Relaxed structures: FeCo3

A uniaxial stress strained FeCo3 along [001]. Positive strain is tensile. Indices refer to the conventional cell of the ordered crystal (Cmmm). On the cubic axes of the simpler crystal in which Fe and Co aren't told apart, [001] is of the type <110>. The atoms and the rest of the lattice relaxed, so that the only stress is the imposed one.

FeCo3 (Cmmm), +0.75% uniaxial strain along [001], spin-polarized, relaxed in PBEsol (GPAW):
{"group": "Cmmm", "cell": {"a": 4.957, "b": 6.938, "c": 2.499}, "sites": [["Co", "2a", 0, 0, 0], ["Co", "4f", 0.25, 0.25, 0.5], ["Fe", "2b", 0, 0.5, 0]]}

FeCo3 (Cmmm), +1.5% uniaxial strain along [001], spin-polarized, relaxed in PBEsol (GPAW):
{"group": "Cmmm", "cell": {"a": 4.963, "b": 6.898, "c": 2.518}, "sites": [["Co", "2a", 0, 0, 0], ["Co", "4f", 0.25, 0.25, 0.5], ["Fe", "2b", 0, 0.5, 0]]}

FeCo3 (Cmmm), +2.25% uniaxial strain along [001], spin-polarized, relaxed in PBEsol (GPAW):
{"group": "Cmmm", "cell": {"a": 4.969, "b": 6.857, "c": 2.537}, "sites": [["Co", "2a", 0, 0, 0], ["Co", "4f", 0.25, 0.25, 0.5], ["Fe", "2b", 0, 0.5, 0]]}

FeCo3 (Cmmm), +2.25% uniaxial strain along [001], other dimensions held, spin-polarized, relaxed in PBEsol (GPAW):
{"group": "Cmmm", "cell": {"a": 4.953, "b": 6.975, "c": 2.537}, "sites": [["Co", "2a", 0, 0, 0], ["Co", "4f", 0.25, 0.25, 0.5], ["Fe", "2b", 0, 0.5, 0]]}
